Relaxed structures: GaAl6BN8

One point defect at a time was put into GaAl6BN8: N vacancy (next to 3 Al and 1 Ga); B-on-N antisite (next to 1 B); Ga interstitial. The perfect cell has 32 atoms. Its lattice was held, and the atoms relaxed.

A neutral N vacancy (next to 3 Al and 1 Ga) in GaAl6BN8 (F-43m), 32-atom cell, spin-polarized, relaxed in r2SCAN (VASP):
31
Lattice="4.3049 0 4.3049 4.3049 0 -4.3049 0 8.6098 0" pbc="T T T"
Ga 4.297 8.604 -4.297
N 5.292 3.324 -3.3
N 3.33 5.269 -3.33
N 3.204 1.103 -3.204
N 5.395 7.491 -3.191
Al 2.155 0.011 -2.155
Al 2.15 4.29 -2.15
Al 4.288 2.156 -2.141
Al 4.332 6.407 -2.127
Al 6.451 8.587 -2.146
N 1.097 1.105 -1.097
N 3.222 3.223 -1.087
N 7.496 7.491 -1.09
N 5.293 0.987 -0.988
N 7.605 3.324 -0.987
N 0.988 5.291 -0.988
N 3.325 7.609 -0.987
Ga 4.378 4.43 -0.074
B 4.307 0.002 -0.002
Al 2.165 2.163 -0.007
Al 6.446 2.156 0.017
B 0.001 4.314 -0.001
Al 2.152 6.443 0.016
Al 6.432 6.407 -0.027
N 3.309 0.983 0.996
N 5.292 7.609 0.98
N 5.392 3.223 1.083
N 3.197 5.408 1.108
Al 4.312 2.163 2.139
Al 2.154 4.339 2.151
Al 4.289 6.443 2.153

A neutral N vacancy (next to 3 Al and 1 Ga) in GaAl6BN8 (F-43m), 32-atom cell, spin-polarized, relaxed in PBEsol (VASP):
31
Lattice="4.3093 0 4.3093 4.3093 0 -4.3093 0 8.6186 0" pbc="T T T"
Ga 4.304 8.615 -4.304
N 5.285 3.342 -3.315
N 3.333 5.275 -3.333
N 3.209 1.101 -3.209
N 5.401 7.504 -3.199
Al 2.157 0.003 -2.157
Al 4.297 2.159 -2.142
Al 2.146 4.297 -2.146
Al 6.458 4.339 -2.149
Al 4.342 6.424 -2.131
Al 6.458 8.604 -2.149
N 1.098 1.1 -1.098
N 3.224 3.23 -1.087
N 7.508 7.504 -1.092
N 5.289 0.977 -0.98
N 7.624 3.342 -0.976
N 0.978 5.29 -0.978
N 3.342 7.617 -0.981
Ga 4.373 4.405 -0.064
B 4.317 0 -0.008
Al 2.164 2.165 -0.006
Al 6.452 2.159 0.013
B 0.007 4.316 -0.007
Al 6.44 6.424 -0.033
Al 2.152 6.451 0.013
N 3.323 0.978 0.986
N 5.29 7.617 0.967
N 5.396 3.23 1.086
N 3.204 5.407 1.106
Al 4.315 2.165 2.146
Al 4.297 6.451 2.158

A neutral B-on-N antisite (next to 1 B) in GaAl6BN8 (F-43m), 32-atom cell, spin-polarized, relaxed in r2SCAN (VASP):
32
Lattice="4.3049 0 4.3049 4.3049 0 -4.3049 0 8.6098 0" pbc="T T T"
B 4.246 4.2 -4.246
N 3.296 5.302 -3.296
N 3.203 1.097 -3.203
N 5.287 3.247 -3.248
Al 2.156 0.022 -2.156
Al 6.455 0.017 -2.15
Al 2.223 4.25 -2.223
Al 6.456 4.309 -2.151
Al 4.334 6.455 -2.169
Al 4.285 2.12 -2.124
N 1.101 1.1 -1.101
N 3.207 3.193 -1.084
N 5.409 5.407 -1.104
N 5.285 0.98 -0.98
N 7.553 3.247 -0.982
N 3.369 7.667 -1.008
B 0.897 5.219 -0.897
Ga 0.002 0.01 -0.002
B 4.345 0.023 -0.04
Al 6.429 2.12 0.02
Al 2.14 2.152 0.002
Ga 4.308 4.309 -0.004
Al 6.474 6.455 -0.029
Al 2.245 6.568 0.014
N 5.313 7.667 0.936
N 3.31 1.004 0.995
N 5.389 3.193 1.098
N 3.211 5.418 1.094
N 1.111 7.534 1.099
Al 4.291 6.568 2.06
Al 4.303 2.152 2.165
N 3.206 7.534 3.194

A neutral B-on-N antisite (next to 1 B) in GaAl6BN8 (F-43m), 32-atom cell, spin-polarized, relaxed in PBEsol (VASP):
32
Lattice="4.3093 0 4.3093 4.3093 0 -4.3093 0 8.6186 0" pbc="T T T"
B 4.243 4.198 -4.243
N 5.282 3.259 -3.26
N 3.313 5.293 -3.313
N 3.209 1.095 -3.209
Al 2.158 0.017 -2.158
Al 6.463 0.019 -2.154
Al 2.222 4.259 -2.222
Al 6.463 4.312 -2.153
Al 4.336 6.46 -2.172
Al 4.291 2.121 -2.125
N 1.099 1.097 -1.099
N 3.213 3.2 -1.081
N 5.411 5.408 -1.101
N 5.285 0.977 -0.976
N 7.569 3.259 -0.973
N 3.383 7.684 -1.003
B 0.895 5.222 -0.895
Ga 0.001 0.01 -0.001
B 4.346 0.025 -0.037
Al 6.435 2.121 0.019
Al 2.141 2.154 0.004
Ga 4.312 4.314 -0.002
Al 6.481 6.46 -0.027
Al 2.248 6.576 0.008
N 5.313 7.684 0.927
N 3.325 0.995 0.984
N 5.39 3.2 1.096
N 3.216 5.42 1.093
N 1.108 7.544 1.097
Al 4.302 6.576 2.061
Al 4.306 2.154 2.168
N 3.212 7.544 3.201

A neutral Ga interstitial in GaAl6BN8 (F-43m), 32-atom cell, relaxed in r2SCAN (VASP):
33
Lattice="4.3049 0 4.3049 4.3049 0 -4.3049 0 8.6098 0" pbc="T T T"
Ga 4.296 0.057 -4.254
N 5.277 3.419 -3.273
N 3.23 1.188 -3.168
N 5.406 7.546 -3.145
Al 4.372 6.271 -2.252
Al 6.461 0.093 -2.089
Al 4.309 2.281 -2.126
Al 6.474 4.324 -2.076
Al 2.158 4.395 -2.087
N 2.878 6.889 -1.367
N 5.513 1.327 -1.068
N 7.498 7.578 -1.052
N 1.077 1.188 -1.016
N 3.202 3.286 -1.044
N 5.427 5.43 -1.041
N 7.646 3.424 -0.904
B 3.427 7.945 -0.818
B 8.553 4.347 0.003
Al 6.487 6.479 0.045
Al 2.119 2.281 0.064
Al 6.546 2.326 0.078
Ga 4.313 4.357 0.067
Al 1.993 6.271 0.127
Ga 4.519 0.377 0.274
N 7.633 5.249 0.935
N 5.423 3.283 1.178
N 3.204 5.43 1.182
N 5.462 7.541 1.216
N 3.178 1.327 1.268
Al 6.423 0.168 2.177
Al 4.29 6.479 2.242
Al 4.324 2.326 2.301
N 5.18 5.249 3.388

A neutral Ga interstitial in GaAl6BN8 (F-43m), 32-atom cell, relaxed in PBEsol (VASP):
33
Lattice="4.3093 0 4.3093 4.3093 0 -4.3093 0 8.6186 0" pbc="T T T"
Ga 4.298 0.048 -4.261
N 5.263 3.436 -3.296
N 5.405 7.562 -3.154
N 3.24 1.164 -3.15
Al 4.374 6.287 -2.263
Al 2.133 0.121 -2.116
Al 6.462 0.094 -2.096
Al 4.315 2.291 -2.13
Al 6.479 4.315 -2.08
Al 2.159 4.412 -2.09
N 2.84 6.935 -1.41
N 5.528 1.348 -1.068
N 7.503 7.591 -1.056
N 1.1 1.164 -1.01
N 3.204 3.294 -1.045
N 5.419 5.425 -1.045
N 7.668 3.429 -0.891
B 3.495 7.872 -0.755
B 8.567 4.35 0.009
Al 6.482 6.491 0.036
Al 2.119 2.291 0.066
Al 6.569 2.327 0.095
Ga 4.319 4.348 0.07
Al 1.987 6.287 0.124
Ga 4.516 0.428 0.266
N 7.638 5.257 0.928
N 5.432 3.286 1.183
N 3.205 5.425 1.17
N 5.439 7.564 1.19
N 3.182 1.348 1.279
Al 4.285 6.491 2.232
Al 4.344 2.327 2.319
N 5.178 5.257 3.389
